Relaxed structures: CoTe2

The outermost plane of Te on both faces of a (010) film of CoTe2 was replaced by S or Se. The film has 9 atoms in its cell. They relaxed, at the in-plane lattice that an earlier step gave it.

A (010) film of CoTe2, about 9 Å thick, spin-polarized, relaxed in PBE (VASP):
9
Lattice="3.9391 0 0 0 5.3576 0 0 0 21.0426" pbc="T T F"
Te 0 3.855 6.435
Co 1.97 2.685 7.553
Te 0 1.147 8.119
Te 1.97 3.903 9.679
Co 0 0 10.521
Te 1.97 1.454 11.363
Te 0 4.21 12.923
Co 1.97 2.672 13.49
Te 0 1.503 14.608

A (010) film of CoTe2, about 9 Å thick, with S for the outermost Te, relaxed in PBE (VASP):
9
Lattice="3.9391 0 0 0 5.3576 0 0 0 21.239" pbc="T T F"
S 0 3.378 6.947
Co 1.97 2.721 7.681
Te 0 0.967 8.13
Te 1.97 3.922 9.82
Co 0 0 10.619
Te 1.97 1.436 11.419
Te 0 4.391 13.109
Co 1.97 2.636 13.558
S 0 1.979 14.292

A (010) film of CoTe2, about 9 Å thick, with Se for the outermost Te, spin-polarized, relaxed in PBE (VASP):
9
Lattice="3.9391 0 0 0 5.3576 0 0 0 21.239" pbc="T T F"
Se 0 3.741 6.786
Co 1.97 2.715 7.65
Te 0 1.071 8.172
Te 1.97 3.907 9.8
Co 0 0 10.619
Te 1.97 1.45 11.439
Te 0 4.286 13.067
Co 1.97 2.642 13.589
Se 0 1.616 14.453
